Crystal record: Mn2IrSi (F-43m)

The starting structure is a calculated one from the Open Quantum Materials Database.

Method
The DFT code relaxed the cell in PBEsol, with the DFT code's soft PAW datasets, plane waves to 420 eV, Gaussian smearing of 0.1 eV. A copy was also relaxed with the machine-learned potential SevenNet-l3i5 and r2SCAN.

Computing times, on virtual CPUs of a shared AMD EPYC server
Method | k-points | One run
PBEsol | 11×11×11 | 31 s on 1 CPU
r2SCAN | 11×11×11 | 18 s on 1 CPU
SevenNet-l3i5 | n/a | under 1 s on 1 CPU
PBEsol+DMFT (w2dynamics) | 10×10×10 | not given
One run is the wall time to compute the 4-atom cell from scratch, at fixed geometry with those k-points, plus any analysis of its bands, orbitals and charges, which differs between methods. DMFT's k-points and times are for primitive cells, which can have fewer atoms, and one run covers its bands and all the iterations of its loop.

The formation energy's elemental references include antiferromagnetic fcc Mn. The density of states is a broadened average over interpolated bands, and can be 20% or more from the value at the Fermi level itself. Bulk Mn2IrSi was computed with parallel spins. At its relaxed geometry under PBEsol, the lower of two antiparallel starts ends within 15 meV per magnetic atom, so the true order is left open.

Properties
Property | PBEsol | SevenNet-l3i5 | r2SCAN
Formation energy (eV/atom) | −0.405 | −0.427 | n/a
Spin moment per atom (μB) | 0.75 | n/a | 1.96
Volume per atom (Å³) | 11.96 | 12.65 | n/a
Bulk modulus (GPa) | 263 | 231 | n/a
Density of states at E_F (states/eV per atom) | 0.68 | n/a | 0.92

It has no band gap in PBEsol, and the states at the Fermi level are mainly Mn d. The hybrid HSE06 in a DFT program has no result, as its electronic state failed the program's own checks. The hybrid HISS in a DFT program has no result, as its electronic state failed the program's own checks. Dynamical mean-field theory (PBEsol+DMFT in w2dynamics; U = 6 eV and J = 0.76 eV on Mn d) describes the paramagnet at 600 K. Such results depend on U and J. The paramagnet is a bad metal, in which d electrons of Mn scatter too strongly to form quasiparticles, so it has no mass enhancement. It has unscreened d moments of up to 3.0 μB.

Stability
At 0 K, PBEsol finds no imaginary vibration at the zone centre, though r2SCAN finds it unstable against strain.

Structure
The crystal is cubic (F-43m). Its primitive cell in POSCAR format:
Mn2IrSi
1.0
0 2.8809 2.8809
2.8809 0 2.8809
2.8809 2.8809 0
Si Mn Ir
1 2 1
Direct
0.25 0.25 0.25
0 0 0
0.75 0.75 0.75
0.5 0.5 0.5